Relaxed structures: GdPt2Ge2

One point defect at a time was put into GdPt2Ge2: Pt-on-Ge antisite (5-fold site); Pt vacancy (4-fold site). The perfect cell has 30 atoms. Its lattice was held, and the atoms relaxed.

A neutral Pt-on-Ge antisite (5-fold site) in GdPt2Ge2 (P4/nmm), 30-atom cell, spin-polarized, relaxed in PBEsol:
{"group": "Cmm2", "cell": {"a": 6.032, "b": 18.095, "c": 10.052}, "sites": [["Gd", "2a", 0, 0, 0.2497], ["Gd", "2b", 0, 0.5, 0.7616], ["Gd", "4e", 0, 0.1583, 0.7512], ["Gd", "4e", 0, 0.3326, 0.2539], ["Ge", "2b", 0, 0.5, 0.1205], ["Ge", "4c", 0.25, 0.25, 0.5086], ["Ge", "4e", 0, 0.1705, 0.1386], ["Ge", "4e", 0, 0.3294, 0.8657], ["Ge", "8f", 0.2448, 0.4172, 0.4908], ["Pt", "2a", 0, 0, 0.6085], ["Pt", "2a", 0, 0, 0.8621], ["Pt", "2b", 0, 0.5, 0.3599], ["Pt", "4c", 0.25, 0.25, 0.9986], ["Pt", "4e", 0, 0.1688, 0.3776], ["Pt", "4e", 0, 0.3381, 0.6279], ["Pt", "8f", 0.2454, 0.4091, 0.0075]]}

A neutral Pt vacancy (4-fold site) in GdPt2Ge2 (P4/nmm), 30-atom cell, spin-polarized, relaxed in PBEsol:
{"group": "C222", "cell": {"a": 6.032, "b": 18.095, "c": 10.052}, "sites": [["Gd", "4k", 0.25, 0.25, 0.2495], ["Gd", "8l", 0.2441, 0.4165, 0.7529], ["Ge", "2c", 0, 0.5, 0.5], ["Ge", "2d", 0, 0, 0.5], ["Ge", "4h", 0, 0.1651, 0.5], ["Ge", "4h", 0, 0.3349, 0.5], ["Ge", "4k", 0.25, 0.25, 0.8656], ["Ge", "8l", 0.224, 0.0774, 0.1226], ["Pt", "2b", 0, 0.5, 0], ["Pt", "4g", 0, 0.1717, 0], ["Pt", "4g", 0, 0.3393, 0], ["Pt", "4k", 0.25, 0.25, 0.625], ["Pt", "8l", 0.2493, 0.4173, 0.3668]]}
